Orthorhombic Al2V3Mo3 from first principles

This crystal was modelled from Ta2W3Mo3 (Pmm2; itself made from W by substitution) by replacing W by V, then replacing Ta by Al.

Method
The geometry is from PBE (VASP, 500 eV cutoff) under symmetry constraints. Single-point runs followed with r2SCAN (VASP). Values from the machine-learned potential PET-OMat-S follow a separate relaxation.

Computing times, on virtual CPUs of a shared server
Method | k-points | One run
PBE (VASP) | 11×8×4 | 3.2 min on 2 CPUs
r2SCAN (VASP) | 11×8×4 | 5.1 min on 4 CPUs
PET-OMat-S | n/a | under 1 s on 1 CPU
One run is the wall time to compute the 8-atom cell from scratch, at fixed geometry with those k-points, plus any analysis of its bands, orbitals and charges, which differs between methods.

The density of states is a broadened average over interpolated bands, and can be 20% or more from the value at the Fermi level itself.

Properties
Property | PBE | PET-OMat-S | r2SCAN
Formation energy (eV/atom) | −0.124 | −0.135 | n/a
Volume per atom (Å³) | 14.76 | 14.71 | n/a
Bulk modulus (GPa) | n/a | 180 | n/a
Density of states at E_F (states/eV per atom) | 1.01 | n/a | 0.92

It has no band gap in PBE, and the states at the Fermi level are mainly V d and Mo d.

Stability
At 0 K, PET-OMat-S finds no imaginary vibration in a supercell of 64 atoms.

Structure
The crystal is orthorhombic (Pmm2). Its primitive cell in POSCAR format:
Al2V3Mo3
1.0
3.1981 0 0
0 4.3305 0
0 0 8.5257
Mo Al V
3 2 3
Direct
0.5 0 0.7467
0.5 0 0.2538
0 0.5 0.2393
0 0.5 0.7577
0.5 0.5 0.4945
0 0 0.9923
0.5 0.5 0.004
0 0 0.5116